Relaxed structures: Ga7PAs2Sb4

In Ga7PAs2Sb4, every Ga atom was replaced by B, Al or In. Each began in the structure of Ga7PAs2Sb4, and the atoms and the lattice relaxed within its symmetry.

Ga7PAs2Sb4 (R3m), relaxed in PBEsol (VASP):
{"group": "R3m", "cell": {"a": 4.175, "c": 71.399}, "sites": [["As", "3a", 0, 0, 0.2473], ["As", "3a", 0, 0, 0.5358], ["Ga", "3a", 0, 0, 0.1418], ["Ga", "3a", 0, 0, 0.2815], ["Ga", "3a", 0, 0, 0.4331], ["Ga", "3a", 0, 0, 0.5702], ["Ga", "3a", 0, 0, 0.7157], ["Ga", "3a", 0, 0, 0.8589], ["Ga", "3a", 0, 0, 0.9986], ["P", "3a", 0, 0, 0.1088], ["Sb", "3a", 0, 0, 0.3958], ["Sb", "3a", 0, 0, 0.6788], ["Sb", "3a", 0, 0, 0.8219], ["Sb", "3a", 0, 0, 0.9618]]}

B7PAs2Sb4 (R3m), relaxed in PBEsol (VASP):
{"group": "R3m", "cell": {"a": 3.547, "c": 60.86}, "sites": [["As", "3a", 0, 0, 0.2478], ["As", "3a", 0, 0, 0.5363], ["B", "3a", 0, 0, 0.1413], ["B", "3a", 0, 0, 0.2815], ["B", "3a", 0, 0, 0.4331], ["B", "3a", 0, 0, 0.5703], ["B", "3a", 0, 0, 0.7156], ["B", "3a", 0, 0, 0.8589], ["B", "3a", 0, 0, 0.9986], ["P", "3a", 0, 0, 0.1095], ["Sb", "3a", 0, 0, 0.3956], ["Sb", "3a", 0, 0, 0.6786], ["Sb", "3a", 0, 0, 0.8215], ["Sb", "3a", 0, 0, 0.9616]]}

Al7PAs2Sb4 (R3m), relaxed in PBEsol (VASP):
{"group": "R3m", "cell": {"a": 4.194, "c": 72.018}, "sites": [["Al", "3a", 0, 0, 0.0014], ["Al", "3a", 0, 0, 0.141], ["Al", "3a", 0, 0, 0.2842], ["Al", "3a", 0, 0, 0.4298], ["Al", "3a", 0, 0, 0.5669], ["Al", "3a", 0, 0, 0.7187], ["Al", "3a", 0, 0, 0.8584], ["As", "3a", 0, 0, 0.4641], ["As", "3a", 0, 0, 0.7529], ["P", "3a", 0, 0, 0.8913], ["Sb", "3a", 0, 0, 0.0383], ["Sb", "3a", 0, 0, 0.1779], ["Sb", "3a", 0, 0, 0.3211], ["Sb", "3a", 0, 0, 0.6039]]}

In7PAs2Sb4 (R3m), relaxed in PBEsol (VASP):
{"group": "R3m", "cell": {"a": 4.462, "c": 76.502}, "sites": [["As", "3a", 0, 0, 0.4642], ["As", "3a", 0, 0, 0.7526], ["In", "3a", 0, 0, 0.0013], ["In", "3a", 0, 0, 0.1412], ["In", "3a", 0, 0, 0.2843], ["In", "3a", 0, 0, 0.4296], ["In", "3a", 0, 0, 0.5671], ["In", "3a", 0, 0, 0.7183], ["In", "3a", 0, 0, 0.8582], ["P", "3a", 0, 0, 0.8916], ["Sb", "3a", 0, 0, 0.038], ["Sb", "3a", 0, 0, 0.1781], ["Sb", "3a", 0, 0, 0.3211], ["Sb", "3a", 0, 0, 0.6042]]}

Al7PAs2Sb4 (R3m), held on the lattice of Ga7PAs2Sb4, relaxed in r2SCAN (VASP):
{"group": "R3m", "cell": {"a": 4.184, "c": 71.68}, "sites": [["Al", "3a", 0, 0, 0.0015], ["Al", "3a", 0, 0, 0.1409], ["Al", "3a", 0, 0, 0.2843], ["Al", "3a", 0, 0, 0.4298], ["Al", "3a", 0, 0, 0.567], ["Al", "3a", 0, 0, 0.7187], ["Al", "3a", 0, 0, 0.8583], ["As", "3a", 0, 0, 0.464], ["As", "3a", 0, 0, 0.7529], ["P", "3a", 0, 0, 0.8912], ["Sb", "3a", 0, 0, 0.0384], ["Sb", "3a", 0, 0, 0.1779], ["Sb", "3a", 0, 0, 0.3212], ["Sb", "3a", 0, 0, 0.604]]}

Al7PAs2Sb4 (R3m), held on the lattice of Ga7PAs2Sb4, relaxed in PBEsol (VASP):
{"group": "R3m", "cell": {"a": 4.175, "c": 71.4}, "sites": [["Al", "3a", 0, 0, 0.1417], ["Al", "3a", 0, 0, 0.2813], ["Al", "3a", 0, 0, 0.4332], ["Al", "3a", 0, 0, 0.5702], ["Al", "3a", 0, 0, 0.7158], ["Al", "3a", 0, 0, 0.8591], ["Al", "3a", 0, 0, 0.9986], ["As", "3a", 0, 0, 0.247], ["As", "3a", 0, 0, 0.5359], ["P", "3a", 0, 0, 0.1086], ["Sb", "3a", 0, 0, 0.3961], ["Sb", "3a", 0, 0, 0.6789], ["Sb", "3a", 0, 0, 0.8221], ["Sb", "3a", 0, 0, 0.9617]]}
